Crystal record: MgCdGe2Bi4 (I-4)

MgCdGe2Bi4 was derived from MgCdGe2As4 (I-4) by replacing As by Bi.

Method
We optimised the atoms and lattice with plane-wave PBEsol in our DFT code, keeping the symmetry. We then ran r2SCAN (VASP) on the result. For comparison we relaxed it with the machine-learned potential PET-OMat-S.

Computing times, on virtual CPUs of a shared AMD EPYC server
Method | k-points | One run
PBEsol (our DFT code) | 9×9×9 | 2.9 min on 1 CPU
r2SCAN (VASP) | 9×9×9 | not given
TM (VASP) | 9×9×9 | not given
HSE06 (our DFT code) | 9×9×9 | 1.7 min on 16 CPUs
PET-OMat-S | n/a | under 1 s on 1 CPU
One run is the wall time to compute the 8-atom cell from scratch, at fixed geometry with those k-points, plus any analysis of its bands, orbitals and charges, which differs between methods.

The density of states is a broadened average over interpolated bands, and can be 20% or more from the value at the Fermi level itself.

Properties
Method | Formation energy (eV/atom) | Volume per atom (Å³) | Bulk modulus (GPa) | Density of states within 0.4 eV of E_F (states/eV per atom)
PBEsol | 0.149 | 34.11 | n/a | 0.17
PET-OMat-S | 0.136 | 36.23 | 33 | n/a
r2SCAN | n/a | n/a | n/a | 0.10

It has no band gap in PBEsol, and the states at the Fermi level are mainly Bi p.

Stability
At 0 K, PET-OMat-S finds a vibration that is very soft or unstable. In PBEsol it is unstable against its elements.

Structure
The crystal is tetragonal (I-4). Its primitive cell in POSCAR format:
MgCdGe2Bi4
1.0
-3.2968 6.2771 -3.2968
3.2968 6.2771 3.2968
3.2968 -6.2771 -3.2968
Mg Ge Bi Cd
1 2 4 1
Direct
0 0 0
0.5 0.5 0
0.75 0.25 0.5
0.3918 0.8748 0.0172
0.1252 0.1425 0.5171
0.8575 0.3746 0.9828
0.6254 0.6082 0.4829
0.25 0.75 0.5